Relaxed structures: Zr10AlGaSn6

In Zr10AlGaSn6, every Sn atom was replaced by Si, Sb or Pb. Each began in the structure of Zr10AlGaSn6, and the atoms and the lattice relaxed within its symmetry.

Zr10AlGaSn6 (P-31m), relaxed in PBEsol (VASP):
{"group": "P-31m", "cell": {"a": 8.623, "c": 5.833}, "sites": [["Al", "1a", 0, 0, 0], ["Ga", "1b", 0, 0, 0.5], ["Sn", "6k", 0, 0.3863, 0.7514], ["Zr", "2c", "1/3", "2/3", 0], ["Zr", "2d", "1/3", "2/3", 0.5], ["Zr", "6k", 0, 0.2684, 0.2528]]}

Zr10AlGaSi6 (P-31m), relaxed in PBEsol (VASP):
{"group": "P-31m", "cell": {"a": 8.175, "c": 5.612}, "sites": [["Al", "1a", 0, 0, 0], ["Ga", "1b", 0, 0, 0.5], ["Si", "6k", 0, 0.3819, 0.7515], ["Zr", "2c", "1/3", "2/3", 0], ["Zr", "2d", "1/3", "2/3", 0.5], ["Zr", "6k", 0, 0.2791, 0.2525]]}

Zr10AlGaSb6 (P-31m), relaxed in PBEsol (VASP):
{"group": "P-31m", "cell": {"a": 8.597, "c": 5.789}, "sites": [["Al", "1a", 0, 0, 0], ["Ga", "1b", 0, 0, 0.5], ["Sb", "6k", 0, 0.3874, 0.7515], ["Zr", "2c", "1/3", "2/3", 0], ["Zr", "2d", "1/3", "2/3", 0.5], ["Zr", "6k", 0, 0.2703, 0.2526]]}

Zr10AlGaPb6 (P-31m), relaxed in PBEsol (VASP):
{"group": "P-31m", "cell": {"a": 8.73, "c": 5.891}, "sites": [["Al", "1a", 0, 0, 0], ["Ga", "1b", 0, 0, 0.5], ["Pb", "6k", 0, 0.3866, 0.7512], ["Zr", "2c", "1/3", "2/3", 0], ["Zr", "2d", "1/3", "2/3", 0.5], ["Zr", "6k", 0, 0.2659, 0.2528]]}

Zr10AlGaPb6 (P-31m), held on the lattice of Zr10AlGaSn6, relaxed in r2SCAN (VASP):
{"group": "P-31m", "cell": {"a": 8.703, "c": 5.896}, "sites": [["Al", "1a", 0, 0, 0], ["Ga", "1b", 0, 0, 0.5], ["Pb", "6k", 0, 0.387, 0.751], ["Zr", "2c", "1/3", "2/3", 0], ["Zr", "2d", "1/3", "2/3", 0.5], ["Zr", "6k", 0, 0.265, 0.2522]]}

Zr10AlGaPb6 (P-31m), held on the lattice of Zr10AlGaSn6, relaxed in PBEsol (VASP):
{"group": "P-31m", "cell": {"a": 8.624, "c": 5.832}, "sites": [["Al", "1a", 0, 0, 0], ["Ga", "1b", 0, 0, 0.5], ["Pb", "6k", 0, 0.3861, 0.7513], ["Zr", "2c", "1/3", "2/3", 0], ["Zr", "2d", "1/3", "2/3", 0.5], ["Zr", "6k", 0, 0.2667, 0.2527]]}
